Relaxed structures: Mn2NiO3

A uniaxial stress strained Mn2NiO3 along [0001]. Positive strain is tensile. Indices refer to the conventional cell of the ordered crystal (P-3m1). On the cubic axes of the simpler crystal in which Mn and Ni aren't told apart, [0001] is of the type <111>. The atoms and the rest of the lattice relaxed, so that the only stress is the imposed one.

Mn2NiO3 (P-3m1), spin-polarized, relaxed in PBEsol (VASP):
{"group": "P-3m1", "cell": {"a": 3.078, "c": 7.196}, "sites": [["Mn", "2d", "1/3", "2/3", 0.6796], ["Ni", "1a", 0, 0, 0], ["O", "1b", 0, 0, 0.5], ["O", "2d", "1/3", "2/3", 0.1608]]}

Mn2NiO3 (P-3m1), -0.8% uniaxial strain along [0001], spin-polarized, relaxed in PBEsol (VASP) (doubtful):
{"group": "P-3m1", "cell": {"a": 3.076, "c": 7.06}, "sites": [["Mn", "2d", "1/3", "2/3", 0.6807], ["Ni", "1a", 0, 0, 0], ["O", "1b", 0, 0, 0.5], ["O", "2d", "1/3", "2/3", 0.1674]]}

Mn2NiO3 (P-3m1), -1.6% uniaxial strain along [0001], spin-polarized, relaxed in PBEsol (VASP):
{"group": "P-3m1", "cell": {"a": 3.085, "c": 7.003}, "sites": [["Mn", "2d", "1/3", "2/3", 0.6812], ["Ni", "1a", 0, 0, 0], ["O", "1b", 0, 0, 0.5], ["O", "2d", "1/3", "2/3", 0.1673]]}

Mn2NiO3 (P-3m1), -2.4% uniaxial strain along [0001], spin-polarized, relaxed in PBEsol (VASP):
{"group": "P-3m1", "cell": {"a": 3.095, "c": 6.946}, "sites": [["Mn", "2d", "1/3", "2/3", 0.6816], ["Ni", "1a", 0, 0, 0], ["O", "1b", 0, 0, 0.5], ["O", "2d", "1/3", "2/3", 0.1672]]}

Mn2NiO3 (P-3m1), -2.4% uniaxial strain along [0001], other dimensions held, spin-polarized, relaxed in PBEsol (VASP):
{"group": "P-3m1", "cell": {"a": 3.068, "c": 6.946}, "sites": [["Mn", "2d", "1/3", "2/3", 0.6803], ["Ni", "1a", 0, 0, 0], ["O", "1b", 0, 0, 0.5], ["O", "2d", "1/3", "2/3", 0.1671]]}
